Orthorhombic Sr2In2Se5 from first principles

Sr2In2Se5 was derived from Sr2In2O5 (Ima2) by replacing O by Se.

Method
r2SCAN: meta-GGA DFT (VASP), gave the structure
G0W0@r2SCAN: many-body GW (VASP), at the r2SCAN geometry
PBEsol: plane-wave DFT (VASP), relaxed for itself

Computing times, on virtual CPUs of a shared Intel Xeon server
Method | k-points | One run
r2SCAN (VASP) | 3×3×3 | not given
r2SCAN (GPAW) | 3×3×3 | 54 min on 8 CPUs
PBEsol (VASP) | 3×3×3 | not given
r2SCAN+rVV10 (VASP) | 3×3×3 | not given
TASK (GPAW) | 3×3×3 | 36 min on 8 CPUs
B1WC (VASP) | 2×2×2 | not given
HSE06 (VASP) | 2×2×2 | not given
G0W0@r2SCAN (VASP) | 2×2×2 | not given
One run is the wall time to compute the 18-atom cell from scratch, at fixed geometry with those k-points, plus any analysis of its bands, orbitals and charges, which differs between methods.

The G0W0@r2SCAN gap is rough, as its basis and k-mesh aren't fully converged.

Structure
The crystal is orthorhombic (Ima2). Its primitive cell in extended XYZ format, in Å:
18
Lattice="0 0 7.3577 0 7.7839 0 -9.3824 3.8919 3.6789" pbc="T T T"
Se -4.691 8.568 6.645
Se -4.691 3.107 2.966
Se -8.896 9.621 5.493
Se -0.486 2.055 1.814
Se -0.486 1.837 5.493
Se -8.896 9.838 9.172
Se -6.709 4.574 6.828
Se -2.673 7.102 3.149
Se -2.673 4.574 6.828
Se -6.709 7.102 3.149
Sr -7.493 4.199 3.783
Sr -1.889 7.477 7.462
Sr -1.889 4.199 3.783
Sr -7.493 7.477 7.462
In 0 0 3.614
In 0 3.892 7.293
In -4.691 8.469 3.982
In -4.691 3.206 7.661

Properties
Band gap (eV): r2SCAN gives 0.53, G0W0@r2SCAN gives 0.97, PBEsol gives 0.30
Formation energy (eV/atom): r2SCAN gives −1.377, PBEsol gives −1.136
Volume per atom (Å³): r2SCAN gives 29.85, PBEsol gives 29.10
Harmonic-mean electron mass (m_e): r2SCAN gives 0.284, PBEsol gives 0.258

In r2SCAN the gap is direct; the valence edge is mainly Se p; the conduction edge is mainly Se p and In s.

Stability
At 0 K, the machine-learned potential SevenNet-0 finds no imaginary vibration in a supercell of 72 atoms.